Computed properties of TiMoCoAl5 (P4/mmm)

TiMoCoAl5 was derived from TiTaCoAl5 (P4/mmm; itself made from TiTaAl6 by substitution) by replacing Ta by Mo.

We optimised the atoms and lattice with plane-wave PBE in VASP, keeping the symmetry. For comparison we relaxed it with the machine-learned potential SevenNet-l3i5.

Computing times, on virtual CPUs of a shared server
Method | k-points | One run
PBE (VASP) | 9×9×4 | 78 s on 1 CPU
SevenNet-l3i5 | n/a | 1.6 s on 1 CPU
One run is the wall time to compute the 8-atom cell from scratch, at fixed geometry with those k-points, plus any analysis of its bands, orbitals and charges, which differs between methods.

The density of states is a broadened average over interpolated bands, and can be 20% or more from the value at the Fermi level itself. The properties listed below are for a state with no moment on Co.

data_TiMoCoAl5
_symmetry_space_group_name_H-M 'P4/mmm'
_symmetry_Int_Tables_number 123
_cell_length_a 3.746
_cell_length_b 3.746
_cell_length_c 8.384
_cell_angle_alpha 90
_cell_angle_beta 90
_cell_angle_gamma 90
loop_
_atom_site_label
_atom_site_fract_x
_atom_site_fract_y
_atom_site_fract_z
Al1 0.5 0.5 0
Al2 0 0.5 0.2582
Ti1 0.5 0.5 0.5
Co1 0 0 0.5
Mo1 0 0 0

Property | PBE | SevenNet-l3i5
Formation energy (eV/atom) | −0.257 | −0.306
Volume per atom (Å³) | 14.70 | 14.76
Bulk modulus (GPa) | 135 | 130
Density of states at E_F (states/eV per atom) | 0.74 | n/a
Shear modulus (GPa) | 65 | 23
Highest phonon at Γ (cm⁻¹) | 376 | 373

It has no band gap in PBE, and the states at the Fermi level are mainly Co d and Ti d.

At 0 K, PBE finds no imaginary vibration at the zone centre, though SevenNet-l3i5 finds it unstable, with imaginary vibration at the zone centre (down to 43i cm⁻¹).